Crystal record: Be4I5Br3 (P1)

This crystal was modelled from BeBr2 (Ibam) by replacing 62.5% of the Br by I in an ordered pattern.

How was it computed?
PBE+D3(BJ): plane-wave DFT (VASP), gave the structure
HSE06@PBE: hybrid DFT (GPAW), at the PBE+D3(BJ) geometry
MACE-MPA-0+D3(BJ): machine-learned potential, relaxed for itself

Computing times, on virtual CPUs of a shared server
Method | k-points | One run
PBE+D3(BJ) (VASP) | 4×4×3 | not given
r2SCAN+D3(BJ) (GPAW) | 4×4×3 | 5.6 min on 2 CPUs
HSE06@PBE (GPAW) | 2×2×2 | 1.9 min on 2 CPUs
MACE-MPA-0+D3(BJ) | n/a | under 1 s on 1 CPU
One run is the wall time to compute the 12-atom cell from scratch, at fixed geometry with those k-points, plus any analysis of its bands, orbitals and charges, which differs between methods.

Spin-orbit coupling is left out of the properties listed below, though the crystal holds I. The formation energy's elemental references include the Br2 molecule and the I2 molecule.

Where are the atoms?
The crystal is triclinic (P1). Its primitive cell in POSCAR format:
Be4I5Br3
1.0
2.9349 5.516 2.8943
2.9226 -5.5031 2.8827
5.8681 0.0005 -5.7877
Be Br I
4 3 5
Direct
0.1253 0.116 0.881
0.6303 0.6265 0.3747
0.3837 0.3748 0.6205
0.8786 0.8744 0.1285
0.209 0.9847 0.104
0.7142 0.4939 0.5971
0.7664 0.5428 0.154
0.7605 0.0031 0.8871
0.2655 0.5008 0.3775
0.255 0.481 0.8677
0.7485 0.9928 0.3691
0.263 0.0093 0.6387

What does the calculation predict?
Band gap (eV): PBE+D3(BJ) gives 4.23, HSE06@PBE gives 5.27
Formation energy (eV/atom): PBE+D3(BJ) gives −0.933, MACE-MPA-0+D3(BJ) gives −0.996
Volume per atom (Å³): PBE+D3(BJ) gives 31.13, MACE-MPA-0+D3(BJ) gives 31.05
Mean static permittivity: PBE+D3(BJ) gives 4.5

In PBE+D3(BJ) the gap is indirect; the valence edge is mainly I p.

What is known of its stability?
At 0 K, PBE+D3(BJ) finds no imaginary vibration at the zone centre. Its PBE+D3(BJ) energy of mixing from BeBr2 and BeI2 in the Ibam structure is +7 meV/atom.